Relaxed structures: Hf3Ti5N8

The amount of Zr in Hf3Ti5N8 was varied, by putting it in place of one Hf atom (site 1 of 2) in cells of 48 and 32 atoms. In each cell the atoms and the lattice relaxed.

Hf3Ti5N8 (R-3m), relaxed in PBEsol:
{"group": "R-3m", "cell": {"a": 3.06, "c": 59.822}, "sites": [["Hf", "3b", 0, 0, 0.5], ["Hf", "6c", 0, 0, 0.1217], ["N", "6c", 0, 0, 0.0596], ["N", "6c", 0, 0, 0.1893], ["N", "6c", 0, 0, 0.3135], ["N", "6c", 0, 0, 0.4328], ["Ti", "3a", 0, 0, 0], ["Ti", "6c", 0, 0, 0.254], ["Ti", "6c", 0, 0, 0.3732]]}

Zr substituting for Hf (site 1 of 2) in Hf3Ti5N8 (R-3m), 11.1% Zr, relaxed in r2SCAN:
48
Lattice="-0.001 5.3328 -0.0001 4.6178 -2.6673 -0.0001 -1.5386 -0.8883 -20.1054" pbc="T T T"
Ti 1.539 -0.889 -20.101
N 0 0 -18.903
N 3.079 0 -18.904
N 1.539 2.666 -18.903
Ti 3.079 -1.778 -17.699
Ti 1.539 0.889 -17.699
Ti -0.001 3.555 -17.699
N 1.539 -0.889 -16.504
N 0 1.778 -16.505
N 3.078 1.777 -16.505
Ti -0.001 0 -15.315
Ti 3.079 0 -15.318
Ti 1.538 2.666 -15.315
N 3.079 -1.779 -14.088
N 1.539 0.889 -14.088
N -0.001 3.555 -14.088
Hf 1.541 -0.888 -12.765
Hf -0.002 1.778 -12.764
Hf 3.078 1.775 -12.764
N 0 0 -11.417
N 3.078 0 -11.421
N 1.539 2.666 -11.417
Hf 3.078 -1.772 -10.058
Hf 1.544 0.885 -10.058
Hf -0.005 3.553 -10.059
N 1.519 -0.901 -8.715
N 0.021 1.765 -8.715
N 3.078 1.801 -8.715
Hf 0.001 0 -7.346
Zr 3.079 0 -7.349
Hf 1.539 2.667 -7.346
N 3.079 -1.804 -6.001
N 1.517 0.902 -6.001
N 0.022 3.568 -6.001
Ti 1.541 -0.888 -4.789
Ti -0.002 1.78 -4.791
Ti 3.079 1.775 -4.791
N 0 0 -3.593
N 3.079 0 -3.598
N 1.539 2.666 -3.593
Ti 3.079 -1.776 -2.399
Ti 1.541 0.887 -2.399
Ti -0.003 3.554 -2.396
N 1.54 -0.889 -1.196
N 0 1.777 -1.196
N 3.078 1.777 -1.196
Ti 0 0.001 0.001
Ti 1.539 2.666 0.001

Zr substituting for Hf (site 1 of 2) in Hf3Ti5N8 (R-3m), 11.1% Zr, relaxed in PBEsol:
48
Lattice="-0.0013 5.2988 0 4.5883 -2.6505 0 -1.5292 -0.8829 -19.9847" pbc="T T T"
Ti 1.529 -0.884 -19.981
N 0 0 -18.793
N 3.058 -0.001 -18.793
N 1.528 2.649 -18.793
Ti 3.059 -1.767 -17.597
Ti 1.529 0.883 -17.597
Ti -0.001 3.532 -17.598
N 1.529 -0.884 -16.412
N -0.001 1.766 -16.413
N 3.058 1.765 -16.413
Ti -0.001 0 -15.23
Ti 3.059 -0.001 -15.231
Ti 1.528 2.649 -15.23
N 3.059 -1.768 -14.021
N 1.529 0.883 -14.021
N -0.001 3.532 -14.02
Hf 1.53 -0.883 -12.693
Hf -0.002 1.767 -12.692
Hf 3.058 1.764 -12.692
N 3.058 -0.001 -11.353
N 0 0 -11.35
N 1.529 2.649 -11.35
Hf 3.058 -1.763 -9.997
Hf 1.533 0.88 -9.997
Hf -0.004 3.531 -9.998
N 1.513 -0.893 -8.657
N 0.017 1.756 -8.657
N 3.058 1.785 -8.657
Hf 0.001 0 -7.297
Zr 3.059 -0.001 -7.299
Hf 1.529 2.65 -7.297
N 3.059 -1.788 -5.95
N 1.511 0.894 -5.95
N 0.018 3.543 -5.951
Ti 1.531 -0.883 -4.754
Ti -0.002 1.768 -4.755
Ti 3.059 1.763 -4.755
N 0 0 -3.566
N 3.059 -0.001 -3.569
N 1.529 2.649 -3.566
Ti 3.059 -1.765 -2.38
Ti 1.531 0.882 -2.38
Ti -0.003 3.531 -2.379
N 1.53 -0.883 -1.186
N 0 1.766 -1.186
N 3.058 1.766 -1.186
Ti 0 0 0.001
Ti 1.529 2.649 0.001

Zr substituting for Hf (site 1 of 2) in Hf3Ti5N8 (R-3m), 16.7% Zr, relaxed in r2SCAN:
32
Lattice="1.5404 -2.6681 0 -1.5404 -2.6681 0 -1.5404 0.8894 -40.194" pbc="T T T"
N -1.54 -0.889 -39.009
Ti -1.54 -2.668 -37.804
N 0 -1.779 -36.612
Ti -1.54 -0.889 -35.428
N -1.54 -2.668 -34.198
Hf 0 -1.779 -32.88
N -1.54 -0.889 -31.53
Hf -1.54 -2.668 -30.17
N 0 -1.779 -28.864
Zr -1.54 -0.889 -27.442
N -1.54 -2.668 -26.048
Ti 0 -1.779 -24.876
N -1.54 -0.889 -23.669
Ti -1.54 -2.668 -22.469
N 0 -1.779 -21.271
Ti 0 -3.557 -20.078
N -1.54 -2.668 -18.875
Ti 0 -1.779 -17.669
N 0 -3.557 -16.48
Ti -1.54 -2.668 -15.296
N 0 -1.779 -14.064
Hf 0 -3.557 -12.745
N -1.54 -2.668 -11.403
Hf 0 -1.779 -10.044
N 0 -3.557 -8.684
Hf -1.54 -2.668 -7.342
N 0 -1.779 -6.023
Ti 0 -3.557 -4.792
N -1.54 -2.668 -3.607
Ti 0 -1.779 -2.414
N 0 -3.557 -1.21
Ti -1.54 -2.668 -0.015

Zr substituting for Hf (site 1 of 2) in Hf3Ti5N8 (R-3m), 16.7% Zr, relaxed in PBEsol:
32
Lattice="1.5306 -2.6511 0 -1.5306 -2.6511 0 -1.5306 0.8837 -39.9302" pbc="T T T"
N -1.531 -0.884 -38.753
Ti -1.531 -2.651 -37.56
N 0 -1.767 -36.377
Ti -1.531 -0.884 -35.198
N -1.531 -2.651 -33.99
Hf 0 -1.767 -32.666
N -1.531 -0.884 -31.322
Hf -1.531 -2.651 -29.968
N 0 -1.767 -28.657
Zr -1.531 -0.884 -27.256
N -1.531 -2.651 -25.871
Ti 0 -1.767 -24.706
N -1.531 -0.884 -23.51
Ti -1.531 -2.651 -22.321
N 0 -1.767 -21.133
Ti 0 -3.535 -19.948
N -1.531 -2.651 -18.757
Ti 0 -1.767 -17.563
N 0 -3.535 -16.382
Ti -1.531 -2.651 -15.203
N 0 -1.767 -13.994
Hf 0 -3.535 -12.669
N -1.531 -2.651 -11.33
Hf 0 -1.767 -9.979
N 0 -3.535 -8.627
Hf -1.531 -2.651 -7.287
N 0 -1.767 -5.962
Ti 0 -3.535 -4.754
N -1.531 -2.651 -3.575
Ti 0 -1.767 -2.391
N 0 -3.535 -1.198
Ti -1.531 -2.651 -0.012
